Relaxed structures: NaN3

The crystal structure of NaN3 was changed from R-3m to R3m or C2/m. The composition was held, and the atoms and the lattice relaxed within each structure's symmetry.

NaN3 (R-3m), started as R-3m, relaxed in optPBE-vdW (VASP):
{"group": "R-3m", "cell": {"a": 3.631, "c": 15.428}, "sites": [["N", "3b", 0, 0, 0.5], ["N", "6c", 0, 0, 0.4231], ["Na", "3a", 0, 0, 0]]}

NaN3 (C2/m), relaxed in optPBE-vdW (VASP):
{"group": "C2/m", "cell": {"a": 6.205, "b": 3.662, "c": 5.289, "beta": 106.43}, "sites": [["N", "2d", 0, 0.5, 0.5], ["N", "4i", 0.1035, 0.5, 0.7262], ["Na", "2a", 0, 0, 0]]}
